Relaxed structures: CsO4Cl

Films of CsO4Cl with (001) faces were cut to different thicknesses. Each has the bulk's composition, and bare surfaces. The in-plane lattice was held at the bulk's, and all atoms relaxed.

CsO4Cl (F-43m), relaxed in PBEsol (SIESTA):
{"group": "F-43m", "cell": {"a": 7.799}, "sites": [["Cl", "4d", 0.25, 0.25, 0.75], ["Cs", "4c", 0.25, 0.25, 0.25], ["O", "16e", 0.14, 0.14, 0.86]]}

The (001) surface of CsO4Cl (F-43m), 4.0 Å film, relaxed in r2SCAN (VASP):
6
Lattice="5.5615 0 0 0 5.5615 0 0 0 14.6934" pbc="T T F"
O 1.591 0 6.519
O 3.97 0 6.519
Cl 2.781 0 7.347
Cs 0 2.781 7.347
O 2.781 1.189 8.174
O 2.781 4.372 8.174

The (001) surface of CsO4Cl (F-43m), 4.0 Å film, relaxed in PBE (VASP):
6
Lattice="5.7164 0 0 0 5.7164 0 0 0 14.6934" pbc="T T F"
O 1.653 0 6.509
O 4.063 0 6.509
Cl 2.858 0 7.347
Cs 0 2.858 7.347
O 2.858 1.205 8.185
O 2.858 4.511 8.185

The (001) surface of CsO4Cl (F-43m), 4.0 Å film, relaxed in PBEsol (SIESTA):
6
Lattice="5.5154 0 0 0 5.5154 0 0 0 14.6934" pbc="T T F"
O 1.536 0 6.497
O 3.979 0 6.497
Cl 2.758 0 7.347
Cs 0 2.758 7.347
O 2.758 1.222 8.197
O 2.758 4.294 8.197

The (001) surface of CsO4Cl (F-43m), 8.1 Å film, relaxed in r2SCAN (VASP):
12
Lattice="5.5615 0 0 0 5.5615 0 0 0 18.7345" pbc="T T F"
O 1.593 0 6.537
O 3.969 0 6.537
Cl 2.781 0 7.357
Cs 0 2.781 7.475
O 2.781 1.183 8.202
O 2.781 4.378 8.202
O 1.183 2.781 10.532
O 4.378 2.781 10.532
Cs 2.781 0 11.259
Cl 0 2.781 11.378
O 0 1.593 12.198
O 0 3.969 12.198

The (001) surface of CsO4Cl (F-43m), 8.1 Å film, relaxed in PBE (VASP):
12
Lattice="5.7164 0 0 0 5.7164 0 0 0 18.7345" pbc="T T F"
O 1.655 0 6.46
O 4.061 0 6.46
Cl 2.858 0 7.29
Cs 0 2.858 7.447
O 2.858 1.198 8.146
O 2.858 4.518 8.146
O 1.198 2.858 10.588
O 4.518 2.858 10.588
Cs 2.858 0 11.287
Cl 0 2.858 11.445
O 0 1.655 12.274
O 0 4.061 12.274

The (001) surface of CsO4Cl (F-43m), 8.1 Å film, relaxed in PBEsol (SIESTA):
12
Lattice="5.5154 0 0 0 5.5154 0 0 0 18.7345" pbc="T T F"
O 1.538 0 6.537
O 3.977 0 6.537
Cl 2.758 0 7.378
Cs 0 2.758 7.53
O 2.758 1.215 8.247
O 2.758 4.301 8.247
O 1.215 2.758 10.488
O 4.301 2.758 10.488
Cs 2.758 0 11.204
Cl 0 2.758 11.357
O 0 1.538 12.197
O 0 3.977 12.197

The (001) surface of CsO4Cl (F-43m), 12.1 Å film, relaxed in r2SCAN (VASP):
18
Lattice="5.5615 0 0 0 5.5615 0 0 0 22.7757" pbc="T T F"
O 1.593 0 6.593
O 3.969 0 6.593
Cl 2.781 0 7.415
Cs 0 2.781 7.486
O 2.781 1.184 8.258
O 2.781 4.378 8.258
O 1.182 2.781 10.551
O 4.379 2.781 10.551
Cs 2.781 0 11.388
Cl 0 2.781 11.388
O 0 1.598 12.225
O 0 3.963 12.225
O 1.597 0 14.518
O 3.964 0 14.518
Cs 0 2.781 15.29
Cl 2.781 0 15.36
O 2.781 1.188 16.183
O 2.781 4.374 16.183

The (001) surface of CsO4Cl (F-43m), 12.1 Å film, relaxed in PBE (VASP):
18
Lattice="5.7164 0 0 0 5.7164 0 0 0 22.7757" pbc="T T F"
O 1.655 0 6.475
O 4.061 0 6.475
Cl 2.858 0 7.307
Cs 0 2.858 7.395
O 2.858 1.199 8.161
O 2.858 4.518 8.161
O 1.197 2.858 10.541
O 4.519 2.858 10.541
Cs 2.858 0 11.388
Cl 0 2.858 11.388
O 0 1.661 12.235
O 0 4.055 12.235
O 1.66 0 14.615
O 4.057 0 14.615
Cs 0 2.858 15.38
Cl 2.858 0 15.468
O 2.858 1.203 16.301
O 2.858 4.513 16.301

The (001) surface of CsO4Cl (F-43m), 12.1 Å film, relaxed in PBEsol (SIESTA):
18
Lattice="5.5154 0 0 0 5.5154 0 0 0 22.7757" pbc="T T F"
O 1.538 0 6.625
O 3.977 0 6.625
Cl 2.758 0 7.469
Cs 0 2.758 7.557
O 2.758 1.215 8.335
O 2.758 4.3 8.335
O 1.214 2.758 10.529
O 4.302 2.758 10.529
Cs 2.758 0 11.388
Cl 0 2.758 11.388
O 0 1.544 12.246
O 0 3.971 12.246
O 1.542 0 14.441
O 3.973 0 14.441
Cs 0 2.758 15.219
Cl 2.758 0 15.307
O 2.758 1.219 16.15
O 2.758 4.296 16.15

The (001) surface of CsO4Cl (F-43m), 16.2 Å film, relaxed in r2SCAN (VASP):
24
Lattice="5.5615 0 0 0 5.5615 0 0 0 26.8168" pbc="T T F"
O 1.593 0 6.617
O 3.969 0 6.617
Cl 2.781 0 7.439
Cs 0 2.781 7.524
O 2.781 1.184 8.282
O 2.781 4.378 8.282
O 1.182 2.781 10.594
O 4.379 2.781 10.594
Cs 2.781 0 11.402
Cl 0 2.781 11.433
O 0 1.598 12.268
O 0 3.964 12.268
O 1.598 0 14.549
O 3.964 0 14.549
Cl 2.781 0 15.384
Cs 0 2.781 15.415
O 2.781 1.182 16.223
O 2.781 4.379 16.223
O 1.184 2.781 18.534
O 4.378 2.781 18.534
Cs 2.781 0 19.292
Cl 0 2.781 19.378
O 0 1.593 20.2
O 0 3.969 20.2

The (001) surface of CsO4Cl (F-43m), 16.2 Å film, relaxed in PBE (VASP):
24
Lattice="5.7164 0 0 0 5.7164 0 0 0 26.8168" pbc="T T F"
O 1.655 0 6.455
O 4.061 0 6.455
Cl 2.858 0 7.287
Cs 0 2.858 7.397
O 2.858 1.199 8.141
O 2.858 4.518 8.141
O 1.197 2.858 10.544
O 4.519 2.858 10.544
Cs 2.858 0 11.346
Cl 0 2.858 11.393
O 0 1.661 12.237
O 0 4.056 12.237
O 1.661 0 14.579
O 4.056 0 14.579
Cl 2.858 0 15.424
Cs 0 2.858 15.471
O 2.858 1.197 16.273
O 2.858 4.519 16.273
O 1.199 2.858 18.676
O 4.518 2.858 18.676
Cs 2.858 0 19.419
Cl 0 2.858 19.53
O 0 1.655 20.362
O 0 4.061 20.362

The (001) surface of CsO4Cl (F-43m), 16.2 Å film, relaxed in PBEsol (SIESTA):
24
Lattice="5.5154 0 0 0 5.5154 0 0 0 26.8168" pbc="T T F"
O 1.538 0 6.693
O 3.977 0 6.693
Cl 2.758 0 7.535
Cs 0 2.758 7.642
O 2.758 1.216 8.402
O 2.758 4.3 8.402
O 1.214 2.758 10.613
O 4.302 2.758 10.613
Cs 2.758 0 11.427
Cl 0 2.758 11.474
O 0 1.544 12.33
O 0 3.972 12.33
O 1.544 0 14.487
O 3.972 0 14.487
Cl 2.758 0 15.342
Cs 0 2.758 15.39
O 2.758 1.214 16.204
O 2.758 4.302 16.204
O 1.216 2.758 18.415
O 4.3 2.758 18.415
Cs 2.758 0 19.175
Cl 0 2.758 19.282
O 0 1.538 20.124
O 0 3.977 20.124
